Relaxed structures: HfWRuC

One point defect at a time was put into HfWRuC: C vacancy; Ru vacancy (next to 6 Hf and 6 Ru); W vacancy. The perfect cell has 32 atoms. Its lattice was held, and the atoms relaxed.

HfWRuC (P-6m2), relaxed in PBEsol:
{"group": "P-6m2", "cell": {"a": 3.033, "c": 13.616}, "sites": [["C", "2g", 0, 0, 0.242], ["Hf", "2h", "1/3", "2/3", 0.3439], ["Ru", "1c", "1/3", "2/3", 0], ["Ru", "1f", "2/3", "1/3", 0.5], ["W", "2i", "2/3", "1/3", 0.1551]]}

HfWRuC (P-6m2), relaxed in r2SCAN+SOC:
{"group": "P-6m2", "cell": {"a": 3.053, "c": 13.652}, "sites": [["C", "2g", 0, 0, 0.2419], ["Hf", "2i", "2/3", "1/3", 0.3441], ["Ru", "1d", "1/3", "2/3", 0.5], ["Ru", "1e", "2/3", "1/3", 0], ["W", "2h", "1/3", "2/3", 0.155]]}

A neutral C vacancy in HfWRuC (P-6m2), 32-atom cell, relaxed in r2SCAN:
{"group": "P3m1", "cell": {"a": 6.106, "c": 13.661}, "sites": [["C", "1a", 0, 0, 0.242], ["C", "3d", 0.0004, 0.5002, 0.7591], ["C", "3d", 0.5001, 0.0002, 0.2416], ["Hf", "1b", "1/3", "2/3", 0.3432], ["Hf", "1b", "1/3", "2/3", 0.657], ["Hf", "3d", 0.3337, 0.1668, 0.3444], ["Hf", "3d", 0.3366, 0.1683, 0.6546], ["Ru", "1b", "1/3", "2/3", 0.996], ["Ru", "1c", "2/3", "1/3", 0.5033], ["Ru", "3d", 0.1688, 0.3375, 0.5001], ["Ru", "3d", 0.3312, 0.1656, 0.9991], ["W", "1c", "2/3", "1/3", 0.1547], ["W", "1c", "2/3", "1/3", 0.8418], ["W", "3d", 0.166, 0.3321, 0.1548], ["W", "3d", 0.1694, 0.3389, 0.8477]]}

A neutral C vacancy in HfWRuC (P-6m2), 32-atom cell, relaxed in PBEsol:
{"group": "P3m1", "cell": {"a": 6.066, "c": 13.616}, "sites": [["C", "1a", 0, 0, 0.2423], ["C", "3d", 0.0005, 0.5002, 0.7587], ["C", "3d", 0.5001, 0.0003, 0.2418], ["Hf", "1b", "1/3", "2/3", 0.343], ["Hf", "1b", "1/3", "2/3", 0.6572], ["Hf", "3d", 0.3336, 0.1668, 0.344], ["Hf", "3d", 0.336, 0.168, 0.6549], ["Ru", "1b", "1/3", "2/3", 0.9963], ["Ru", "1c", "2/3", "1/3", 0.5034], ["Ru", "3d", 0.1686, 0.3372, 0.5001], ["Ru", "3d", 0.331, 0.1655, 0.9992], ["W", "1c", "2/3", "1/3", 0.1547], ["W", "1c", "2/3", "1/3", 0.842], ["W", "3d", 0.1661, 0.3323, 0.1549], ["W", "3d", 0.169, 0.338, 0.8475]]}

A neutral C vacancy in HfWRuC (P-6m2), 32-atom cell, relaxed in r2SCAN+SOC:
{"group": "P3m1", "cell": {"a": 6.105, "c": 13.652}, "sites": [["C", "1a", 0, 0, 0.2422], ["C", "3d", 0.0003, 0.5002, 0.7589], ["C", "3d", 0.5001, 0.0002, 0.2417], ["Hf", "1b", "1/3", "2/3", 0.3431], ["Hf", "1b", "1/3", "2/3", 0.6574], ["Hf", "3d", 0.3336, 0.1668, 0.3442], ["Hf", "3d", 0.3365, 0.1683, 0.6547], ["Ru", "1b", "1/3", "2/3", 0.9962], ["Ru", "1c", "2/3", "1/3", 0.5034], ["Ru", "3d", 0.1688, 0.3375, 0.5002], ["Ru", "3d", 0.3311, 0.1656, 0.999], ["W", "1c", "2/3", "1/3", 0.1547], ["W", "1c", "2/3", "1/3", 0.842], ["W", "3d", 0.1661, 0.3322, 0.1549], ["W", "3d", 0.1693, 0.3386, 0.8475]]}

A neutral Ru vacancy (next to 6 Hf and 6 Ru) in HfWRuC (P-6m2), 32-atom cell, relaxed in r2SCAN:
{"group": "P-6m2", "cell": {"a": 6.106, "c": 13.661}, "sites": [["C", "2h", "1/3", "2/3", 0.244], ["C", "6n", 0.3337, 0.1669, 0.2429], ["Hf", "2i", "2/3", "1/3", 0.3461], ["Hf", "6n", 0.167, 0.3341, 0.3469], ["Ru", "1e", "2/3", "1/3", 0], ["Ru", "3j", 0.1664, 0.3328, 0], ["Ru", "3k", 0.017, 0.5085, 0.5], ["W", "2g", 0, 0, 0.1563], ["W", "6n", 0.0001, 0.5, 0.1567]]}

A neutral Ru vacancy (next to 6 Hf and 6 Ru) in HfWRuC (P-6m2), 32-atom cell, relaxed in PBEsol:
{"group": "P-6m2", "cell": {"a": 6.066, "c": 13.616}, "sites": [["C", "2h", "1/3", "2/3", 0.2443], ["C", "6n", 0.3334, 0.1667, 0.2434], ["Hf", "2i", "2/3", "1/3", 0.3456], ["Hf", "6n", 0.1671, 0.3342, 0.3466], ["Ru", "1e", "2/3", "1/3", 0], ["Ru", "3j", 0.1665, 0.333, 0], ["Ru", "3k", 0.017, 0.5085, 0.5], ["W", "2g", 0, 0, 0.1563], ["W", "6n", 0.0001, 0.5001, 0.1567]]}

A neutral Ru vacancy (next to 6 Hf and 6 Ru) in HfWRuC (P-6m2), 32-atom cell, relaxed in r2SCAN+SOC:
{"group": "P-6m2", "cell": {"a": 6.105, "c": 13.652}, "sites": [["C", "2h", "1/3", "2/3", 0.2442], ["C", "6n", 0.3338, 0.1669, 0.2432], ["Hf", "2i", "2/3", "1/3", 0.3461], ["Hf", "6n", 0.1671, 0.3341, 0.3466], ["Ru", "1e", "2/3", "1/3", 0], ["Ru", "3j", 0.1664, 0.3327, 0], ["Ru", "3k", 0.017, 0.5085, 0.5], ["W", "2g", 0, 0, 0.1563], ["W", "6n", 0, 0.5, 0.1567]]}

A neutral W vacancy in HfWRuC (P-6m2), 32-atom cell, relaxed in r2SCAN:
{"group": "P3m1", "cell": {"a": 6.106, "c": 13.661}, "sites": [["C", "1b", "1/3", "2/3", 0.24], ["C", "1b", "1/3", "2/3", 0.7634], ["C", "3d", 0.334, 0.167, 0.24], ["C", "3d", 0.3422, 0.1711, 0.7615], ["Hf", "1c", "2/3", "1/3", 0.3441], ["Hf", "1c", "2/3", "1/3", 0.6436], ["Hf", "3d", 0.1652, 0.3304, 0.663], ["Hf", "3d", 0.1662, 0.3325, 0.3423], ["Ru", "1a", 0, 0, 0.5], ["Ru", "1c", "2/3", "1/3", 0.9981], ["Ru", "3d", 0.0174, 0.5087, 0.5008], ["Ru", "3d", 0.1623, 0.3247, 0.0013], ["W", "1a", 0, 0, 0.1537], ["W", "3d", 0.0032, 0.5016, 0.1515], ["W", "3d", 0.5062, 0.0125, 0.8436]]}

A neutral W vacancy in HfWRuC (P-6m2), 32-atom cell, relaxed in PBEsol:
{"group": "P3m1", "cell": {"a": 6.066, "c": 13.616}, "sites": [["C", "1b", "1/3", "2/3", 0.2402], ["C", "1b", "1/3", "2/3", 0.7631], ["C", "3d", 0.3343, 0.1672, 0.2402], ["C", "3d", 0.3406, 0.1703, 0.7616], ["Hf", "1c", "2/3", "1/3", 0.3433], ["Hf", "1c", "2/3", "1/3", 0.6452], ["Hf", "3d", 0.1652, 0.3305, 0.6629], ["Hf", "3d", 0.1663, 0.3326, 0.342], ["Ru", "1a", 0, 0, 0.4999], ["Ru", "1c", "2/3", "1/3", 0.9985], ["Ru", "3d", 0.0166, 0.5083, 0.5008], ["Ru", "3d", 0.1604, 0.3209, 0.0004], ["W", "1a", 0, 0, 0.154], ["W", "3d", 0.0031, 0.5015, 0.1515], ["W", "3d", 0.5054, 0.0109, 0.8441]]}

A neutral W vacancy in HfWRuC (P-6m2), 32-atom cell, relaxed in r2SCAN+SOC:
{"group": "P3m1", "cell": {"a": 6.105, "c": 13.652}, "sites": [["C", "1b", "1/3", "2/3", 0.2403], ["C", "1b", "1/3", "2/3", 0.7634], ["C", "3d", 0.334, 0.167, 0.2402], ["C", "3d", 0.3421, 0.171, 0.7613], ["Hf", "1c", "2/3", "1/3", 0.3441], ["Hf", "1c", "2/3", "1/3", 0.6439], ["Hf", "3d", 0.1652, 0.3304, 0.6631], ["Hf", "3d", 0.1662, 0.3324, 0.3421], ["Ru", "1a", 0, 0, 0.5], ["Ru", "1c", "2/3", "1/3", 0.9982], ["Ru", "3d", 0.0172, 0.5086, 0.5008], ["Ru", "3d", 0.1629, 0.3258, 0.0011], ["W", "1a", 0, 0, 0.1535], ["W", "3d", 0.0032, 0.5016, 0.1517], ["W", "3d", 0.5062, 0.0125, 0.8435]]}
